Relaxed structures: Zr2Ni

Films of Zr2Ni with (101) faces were cut to different thicknesses. Each has the bulk's composition, and bare surfaces. The in-plane lattice was held at the bulk's, and all atoms relaxed.

The (101) surface of Zr2Ni (I4/mcm), 4.0 Å film, relaxed in PBEsol:
6
Lattice="5.2195 -0.0004 0 -1.2674 5.0633 0 0 0 15.7052" pbc="T T F"
Zr 1.834 3.902 6.625
Ni -0.714 4.649 6.976
Zr 4.499 1.877 7.199
Zr 1.987 1.207 8.506
Ni 0.713 3.5 8.729
Zr 3.385 4.246 9.08

The (101) surface of Zr2Ni (I4/mcm), 6.0 Å film, relaxed in PBEsol:
9
Lattice="5.2195 -0.0004 0 -1.2674 5.0633 0 0 0 17.7128" pbc="T T F"
Zr 1.761 3.964 6.599
Ni -0.731 4.569 6.912
Zr 4.518 1.913 7.244
Zr 1.995 1.267 8.542
Ni 0.657 3.611 8.856
Zr 3.278 4.339 9.171
Zr 4.56 1.879 10.468
Ni 1.924 2.496 10.801
Zr 0.732 4.767 11.113

The (101) surface of Zr2Ni (I4/mcm), 8.0 Å film, relaxed in PBEsol:
12
Lattice="5.2195 -0.0004 0 -1.2674 5.0633 0 0 0 19.7203" pbc="T T F"
Zr 1.765 3.924 6.578
Ni -0.744 4.524 6.924
Zr 4.492 1.872 7.229
Zr 1.962 1.229 8.501
Ni 0.656 3.541 8.813
Zr 3.233 4.281 9.172
Zr 4.52 1.889 10.548
Ni 1.878 2.63 10.908
Zr 0.571 4.942 11.219
Zr 3.261 4.297 12.492
Ni 3.278 1.646 12.796
Zr 0.769 2.246 13.142

The (101) surface of Zr2Ni (I4/mcm), 10.0 Å film, relaxed in PBEsol:
15
Lattice="5.2195 -0.0004 0 -1.2674 5.0633 0 0 0 21.7279" pbc="T T F"
Zr 1.808 3.94 6.587
Ni -0.715 4.544 6.924
Zr 4.514 1.899 7.238
Zr 1.986 1.231 8.509
Ni 0.691 3.561 8.815
Zr 3.275 4.29 9.18
Zr 4.523 1.89 10.505
Ni 1.914 2.608 10.864
Zr 0.584 4.964 11.223
Zr 3.215 4.336 12.548
Ni 3.135 1.653 12.913
Zr 0.561 2.344 13.219
Zr 0.595 4.958 14.49
Ni 4.431 0.527 14.804
Zr 3.231 2.828 15.141
